Relaxed structures: Mg2AsP3

In Mg2AsP3, a fraction x of the P atoms was replaced by Bi. Every composition used one cell of 6 atoms with 3 of these sites, and the atoms and the lattice relaxed.

Mg2AsP3 (C2), relaxed in SCAN+rVV10 (VASP):
{"group": "C2", "cell": {"a": 8.98, "b": 7.539, "c": 4.425, "beta": 119.2}, "sites": [["As", "2a", 0, 0.8047, 0], ["Mg", "4c", 0.2421, 0.2519, 0.3637], ["P", "2b", 0, 0.1822, 0.5], ["P", "4c", 0.1773, 0.0046, 0.9176]]}

Mg2AsP3 (C2), relaxed in TPSS (VASP):
{"group": "C2", "cell": {"a": 9.067, "b": 7.579, "c": 4.443, "beta": 119.09}, "sites": [["As", "2a", 0, 0.8031, 0], ["Mg", "4c", 0.2414, 0.2525, 0.3638], ["P", "2b", 0, 0.1829, 0.5], ["P", "4c", 0.1771, 0.0045, 0.9178]]}

Mg2BiAsP2 (P1), relaxed in PBEsol (our DFT code):
6
Lattice="-3.6621 4.3012 2.2784 3.6407 -4.3136 2.2759 3.6266 4.2734 -2.3138" pbc="T T T"
As 1.727 3.671 -0.653
Bi 3.649 2.096 0.574
Mg -0.212 3.989 1.133
P 1.732 0.674 1.778
Mg 3.576 -4.028 2.264
P 0.356 2.091 2.781

Mg2BiAsP2 (P1), relaxed in r2SCAN (our DFT code):
6
Lattice="-3.7974 4.2786 2.3398 3.7787 -4.2481 2.2618 3.7728 4.2184 -2.2949" pbc="T T T"
As 1.78 3.663 -0.675
Mg -0.006 0.251 0.033
Bi 3.654 2.089 0.602
Mg -0.136 3.999 1.142
P 1.779 0.652 1.848
P 0.421 2.1 2.836

Mg2BiAsP2 (P1), relaxed in SCAN+rVV10 (VASP):
6
Lattice="-3.768 4.2402 2.3336 3.7462 -4.2092 2.2491 3.7443 4.1804 -2.2875" pbc="T T T"
As 1.766 3.644 -0.674
Mg -0.003 0.239 0.027
Bi 3.641 2.068 0.6
Mg -0.139 3.968 1.142
P 1.759 0.641 1.841
P 0.404 2.081 2.823

Mg2BiAsP2 (P1), relaxed in TPSS (VASP):
6
Lattice="-3.6804 4.3569 2.2837 3.6598 -4.3699 2.284 3.6525 4.336 -2.3206" pbc="T T T"
As 1.741 3.712 -0.654
Bi 3.687 2.129 0.575
Mg -0.211 4.043 1.138
P 1.742 0.691 1.784
Mg 3.59 -4.075 2.272
P 0.356 2.118 2.786

Mg2Bi2AsP (C2), relaxed in PBEsol (our DFT code):
{"group": "C2", "cell": {"a": 8.641, "b": 9.064, "c": 4.803, "beta": 123.42}, "sites": [["As", "2a", 0, 0.8183, 0], ["Bi", "4c", 0.2458, 0.5034, 0.003], ["Mg", "4c", 0.2413, 0.2504, 0.383], ["P", "2b", 0, 0.1741, 0.5]]}

Mg2Bi2AsP (C2), relaxed in r2SCAN (our DFT code):
{"group": "C2", "cell": {"a": 8.886, "b": 9.038, "c": 4.847, "beta": 122.63}, "sites": [["As", "2a", 0, 0.8151, 0], ["Bi", "4c", 0.2394, 0.0032, 0.9827], ["Mg", "4c", 0.2425, 0.2504, 0.394], ["P", "2b", 0, 0.1777, 0.5]]}

Mg2Bi2AsP (C2), relaxed in SCAN+rVV10 (VASP):
{"group": "C2", "cell": {"a": 8.785, "b": 8.963, "c": 4.812, "beta": 122.72}, "sites": [["As", "2a", 0, 0.8143, 0], ["Bi", "4c", 0.2437, 0.0032, 0.9865], ["Mg", "4c", 0.2422, 0.2505, 0.39], ["P", "2b", 0, 0.1783, 0.5]]}

Mg2Bi2AsP (C2), relaxed in TPSS (VASP):
{"group": "C2", "cell": {"a": 8.695, "b": 9.209, "c": 4.809, "beta": 123.25}, "sites": [["As", "2a", 0, 0.8192, 0], ["Bi", "4c", 0.2443, 0.5032, 0.0013], ["Mg", "4c", 0.2414, 0.2501, 0.3835], ["P", "2b", 0, 0.1742, 0.5]]}

Mg2Bi3As (C2), relaxed in PBEsol (our DFT code):
{"group": "C2", "cell": {"a": 9.352, "b": 9.036, "c": 4.951, "beta": 121.72}, "sites": [["As", "2a", 0, 0.8135, 0], ["Bi", "2b", 0, 0.2077, 0.5], ["Bi", "4c", 0.2452, 0.9918, 0.0091], ["Mg", "4c", 0.2205, 0.7476, 0.5958]]}

Mg2Bi3As (C2), relaxed in SCAN+rVV10 (VASP):
{"group": "C2", "cell": {"a": 9.562, "b": 8.784, "c": 4.973, "beta": 120.62}, "sites": [["As", "2b", 0, 0.1969, 0.5], ["Bi", "2a", 0, 0.7793, 0], ["Bi", "4c", 0.2291, 0.0093, 0.9624], ["Mg", "4c", 0.226, 0.2525, 0.362]]}

Mg2Bi3As (C2), relaxed in TPSS (VASP) (doubtful: it relaxed to a cell whose proportions differ from the given one's by over 8%):
{"group": "C2", "cell": {"a": 9.233, "b": 9.365, "c": 4.925, "beta": 121.93}, "sites": [["As", "2a", 0, 0.8193, 0], ["Bi", "2b", 0, 0.1956, 0.5], ["Bi", "4c", 0.2427, 0.4923, 0.9767], ["Mg", "4c", 0.2203, 0.7503, 0.6046]]}
